Computed properties of ScIn3C2S2 (R-3m)

ScIn3C2S2 was modelled from Y2CS (R-3m) by replacing Y by Sc, then replacing 75% of the Sc by In in an ordered pattern.

Structure relaxed by r2SCAN in the program VASP. Relaxed separately: PBEsol (VASP) and the machine-learned potential PET-OMat-S.

Computing times, on virtual CPUs of a shared AMD EPYC server
Method | k-points | One run
r2SCAN (VASP) | 6×6×6 | not given
r2SCAN (GPAW) | 6×6×6 | 7.7 min on 8 CPUs
PBEsol (VASP) | 6×6×6 | not given
PET-OMat-S | n/a | under 1 s on 1 CPU
One run is the wall time to compute the 16-atom cell from scratch, at fixed geometry with those k-points, plus any analysis of its bands, orbitals and charges, which differs between methods.

The formation energy's elemental references include diamond-cubic C and the S8 molecule. The density of states is a broadened average over interpolated bands, and can be 20% or more from the value at the Fermi level itself.

Trigonal, R-3m (No. 166, hexagonal axes), with a = 7.087 Å, c = 18.213 Å
C 9e (0, 1/2, 0), 3a (0, 0, 0)
S 9d (0, 1/2, 1/2), 3b (0, 0, 1/2)
In 18h (0.1668, 0.3336, 0.0668)
Sc 6c (0, 0, 0.2686)

At 0 K, PET-OMat-S finds no imaginary vibration at the zone centre. Its r2SCAN energy of mixing from Sc2CS and In2CS in the R-3m structure is +22 meV/atom.

Method | Formation energy (eV/atom) | Volume per atom (Å³) | Bulk modulus (GPa) | Density of states within 0.4 eV of E_F (states/eV per atom)
r2SCAN | −0.181 | 16.50 | n/a | 0.21
PBEsol | −0.034 | 16.17 | n/a | 0.26
PET-OMat-S | 0.002 | 16.79 | 103 | n/a

It has no band gap in r2SCAN.